La3Ga5VO14 (P321)

The starting structure is that of La3Ga5SnO14 (P321), with Sn replaced by V.

Method
VASP relaxed the atoms and the lattice in PBE+U, with PBE PAW potentials (O, V_pv, Ga_d, La), a 520 eV cutoff, Gaussian smearing of 0.05 eV, U = 3.25 eV on V d and 3×3×5 k-points along the computed cell's own vectors. r2SCAN was run once at that geometry, with no U, from the same starting spins. The spins are collinear and spin–orbit coupling is left out, so no moment has an orbital part. An atom's moment is the part within a sphere round it, so the atoms' moments needn't add up to the cell's. In a test, such moments on V to Ni lay typically 0.2 to 0.4 μB from measured ordered moments.

Computing times, on virtual CPUs of a shared Intel Xeon server
Method | k-points | Work | Runs | Total CPU time
PBE+U (VASP) | 3×3×5 | 1 cell of 23 atoms, relaxed | 2 | 40 min
r2SCAN (VASP) | 3×3×5 | 1 cell of 23 atoms, fixed geometry | 1 | 48 min
A total includes any relaxation, mostly from another method's geometry, and further runs for band edges, spin states, other properties or references, whose cells and meshes can differ.

The PBE+U formation energy is against the pure elements, each relaxed by the same method but with no U on V. It includes the fitted corrections of Wang et al. (2021) that the Materials Project uses: −0.687 eV for each O and −1.700 eV for each V. In a test on known compounds, such values lay typically 0.05 eV per atom from measured enthalpies, and over 0.18 in one case of ten. It doesn't show whether the crystal is stable against other compounds.

Structure
The crystal is trigonal, P321 (No. 150), with a = 8.302 Å, c = 5.147 Å. These and the sites are of the conventional cell, and the computed one has 23 atoms.

Element | Site | Position | Spin moment in PBE+U (μB) | Spin moment in r2SCAN (μB)
O | 6g | 0.2172, 0.0768, 0.2311 | −0.01 | −0.01
O | 6g | 0.3102, 0.4560, 0.3019 | 0.00 | 0.00
O | 2d | 2/3, 1/3, 0.1771 | 0.00 | 0.00
V | 1a | 0, 0, 0 | 1.02 | 1.00
Ga | 2d | 1/3, 2/3, 0.4690 | 0.00 | 0.00
Ga | 3f | 0, 0.7615, 1/2 | 0.00 | 0.00
La | 3e | 0, 0.4222, 0 | 0.00 | 0.00

Results
Net spin moment of the 23-atom cell: PBE+U gives 1.00 μB, r2SCAN gives 1.00 μB
Formation energy: PBE+U gives −2.870 eV/atom
Volume: PBE+U gives 13.36 Å³ per atom

In PBE+U the state given has parallel spins, and a gap at the computed k-points. Its spins started with sizes of 3 μB on V. The crystal was relaxed from a start with parallel spins. No other order was tried, so the true one is left open. The relaxation kept the symmetry of the atoms and their starting spins. Any distortions of under 0.02 Å were then averaged out.